Cd2SnS2Te (Imm2)

Cd2SnS2Te was built from Pb2SnS2Te (Imm2; itself made from PbS by substitution) by replacing Pb by Cd.

Method
The geometry is from PBEsol (VASP, 500 eV cutoff) under symmetry constraints. Single-point runs followed with LAK (VASP). Values from the machine-learned potential PET-OMat-S follow a separate relaxation.

Computing times, on virtual CPUs of a shared server
Method | k-points | One run
PBEsol (VASP) | 9×9×9 | 3.6 min on 1 CPU
LAK (VASP) | 9×9×9 | 6.6 min on 2 CPUs
PET-OMat-S | n/a | under 1 s on 1 CPU
One run is the wall time to compute the 6-atom cell from scratch, at fixed geometry with those k-points, plus any analysis of its bands, orbitals and charges, which differs between methods.

A machine-learned potential finds that this structure, once disturbed, distorts and gains at least 32 meV per atom. The density of states is a broadened average over interpolated bands, and can be 20% or more from the value at the Fermi level itself. The formation energy's elemental references include the S8 molecule.

Structure
The crystal is orthorhombic, Imm2 (No. 44), with a = 4.050 Å, b = 5.729 Å, c = 12.112 Å. Its sites are S 2b (1/2, 0, 0.1601), 2b (0, 1/2, 0.3314); Sn 2a (0, 0, 0.3153); Te 2b (0, 1/2, 0.0094); Cd 2a (0, 0, 0.9983), 2a (0, 0, 0.6855).

Stability
At 0 K, PET-OMat-S finds it unstable, with imaginary vibration at the zone centre (down to 77i cm⁻¹).

Properties
Method | Formation energy (eV/atom) | Volume per atom (Å³) | Density of states at E_F (states/eV per atom)
PBEsol | −0.389 | 23.42 | 0.19
PET-OMat-S | −0.380 | 24.81 | n/a
LAK | n/a | n/a | 0.11

It has no band gap in PBEsol.